Relaxed structures: Cr3Pd7

In Cr3Pd7, the spins of the Cr atoms were started parallel, alternating in sign from one plane of Cr to the next, or absent. The atoms, the lattice and the sizes of the moments relaxed in each state.

Cr3Pd7 (C2/m), spins ferromagnetic, relaxed in r2SCAN (VASP):
{"group": "C2/m", "cell": {"a": 14.068, "b": 3.967, "c": 5.492, "beta": 104.11}, "sites": [["Cr", "2a", 0, 0, 0], ["Cr", "4i", 0.194, 0, 0.6194], ["Pd", "2c", 0, 0, 0.5], ["Pd", "4i", 0.0963, 0.5, 0.8202], ["Pd", "4i", 0.1078, 0.5, 0.3259], ["Pd", "4i", 0.2034, 0, 0.1203]]}

Cr3Pd7 (C2/m), spins ferromagnetic, relaxed in PBEsol (VASP):
{"group": "C2/m", "cell": {"a": 13.856, "b": 3.87, "c": 5.405, "beta": 103.15}, "sites": [["Cr", "2a", 0, 0, 0], ["Cr", "4i", 0.1952, 0, 0.6144], ["Pd", "2c", 0, 0, 0.5], ["Pd", "4i", 0.0973, 0.5, 0.813], ["Pd", "4i", 0.1066, 0.5, 0.32], ["Pd", "4i", 0.2031, 0, 0.1184]]}

Cr3Pd7 (C2/m), spins alternating (010) planes, relaxed in r2SCAN (VASP):
{"group": "C2/m", "cell": {"a": 14.047, "b": 3.916, "c": 5.492, "beta": 102.38}, "sites": [["Cr", "2a", 0, 0, 0], ["Cr", "4i", 0.1973, 0, 0.6073], ["Pd", "2c", 0, 0, 0.5], ["Pd", "4i", 0.0975, 0.5, 0.8104], ["Pd", "4i", 0.1047, 0.5, 0.3137], ["Pd", "4i", 0.2028, 0, 0.1121]]}

Cr3Pd7 (C2/m), spins alternating (010) planes, relaxed in PBEsol (VASP):
{"group": "C2/m", "cell": {"a": 13.801, "b": 3.839, "c": 5.411, "beta": 101.71}, "sites": [["Cr", "2a", 0, 0, 0], ["Cr", "4i", 0.1996, 0, 0.6013], ["Pd", "2c", 0, 0, 0.5], ["Pd", "4i", 0.0979, 0.5, 0.8065], ["Pd", "4i", 0.1044, 0.5, 0.3104], ["Pd", "4i", 0.2019, 0, 0.1096]]}

Cr3Pd7 (C2/m), no spin, relaxed in r2SCAN (VASP):
{"group": "C2/m", "cell": {"a": 13.89, "b": 3.732, "c": 5.467, "beta": 100.18}, "sites": [["Cr", "2a", 0, 0, 0], ["Cr", "4i", 0.2146, 0, 0.5774], ["Pd", "2c", 0, 0, 0.5], ["Pd", "4i", 0.0983, 0.5, 0.8002], ["Pd", "4i", 0.0997, 0.5, 0.2989], ["Pd", "4i", 0.199, 0, 0.1052]]}

Cr3Pd7 (C2/m), no spin, relaxed in PBEsol (VASP):
{"group": "C2/m", "cell": {"a": 13.739, "b": 3.723, "c": 5.406, "beta": 100.09}, "sites": [["Cr", "2a", 0, 0, 0], ["Cr", "4i", 0.213, 0, 0.5807], ["Pd", "2c", 0, 0, 0.5], ["Pd", "4i", 0.0985, 0.5, 0.7995], ["Pd", "4i", 0.1003, 0.5, 0.2993], ["Pd", "4i", 0.1988, 0, 0.1042]]}
